BiSbSe2I2 (Pmc21)

The starting structure is that of SbSeI (Pnma), with 1/2 of the Sb replaced by Bi in one ordered arrangement.

How was it computed?
We optimised the atoms and lattice with plane-wave PBE+D3(BJ) in VASP, keeping the symmetry. We then ran the hybrid HSE06@PBE (GPAW) on the result. For comparison we relaxed it with the machine-learned potential PET-OMAD-S+D3(BJ).

Computing times, on virtual CPUs of a shared server
Method | k-points | One run
PBE+D3(BJ) (VASP) | 6×3×3 | not given
r2SCAN+rVV10 (VASP) | 6×3×3 | not given
HSE06@PBE (GPAW) | 3×2×2 | 5.8 min on 6 CPUs
PET-OMAD-S+D3(BJ) | n/a | under 1 s on 1 CPU
One run is the wall time to compute the 12-atom cell from scratch, at fixed geometry with those k-points, plus any analysis of its bands, orbitals and charges, which differs between methods.

Spin-orbit coupling is left out of the properties listed below, though the crystal holds Bi and I. The formation energy's elemental references include the I2 molecule.

Where are the atoms?
{"space_group": "Pmc21 (No. 26)", "abc_angstrom": [4.158, 10.46, 8.644], "angles": [90, 90, 90], "sites": [["Se", "2a", 0, 0.201, 0.6705], ["Se", "2b", 0.5, 0.3048, 0.3314], ["Sb", "2b", 0.5, 0.6229, 0.1256], ["I", "2a", 0, 0.5739, 0.4877], ["I", "2b", 0.5, 0.0833, 0.0171], ["Bi", "2a", 0, 0.1197, 0.3677]]}

What does the calculation predict?
Property | Method and value
Band gap (eV) | PBE+D3(BJ) gives 1.38, HSE06@PBE gives 2.02
Formation energy (eV/atom) | PBE+D3(BJ) gives −0.527, PET-OMAD-S+D3(BJ) gives −0.551
Volume per atom (Å³) | PBE+D3(BJ) gives 31.33, PET-OMAD-S+D3(BJ) gives 28.64
Bulk modulus (GPa) | PET-OMAD-S+D3(BJ) gives 31

In PBE+D3(BJ) the gap is nearly direct; the valence edge is mainly I p and Se p; the conduction edge is mainly Bi p and Sb p.

What is known of its stability?
At 0 K, PET-OMAD-S+D3(BJ) finds no imaginary vibration in a supercell of 24 atoms.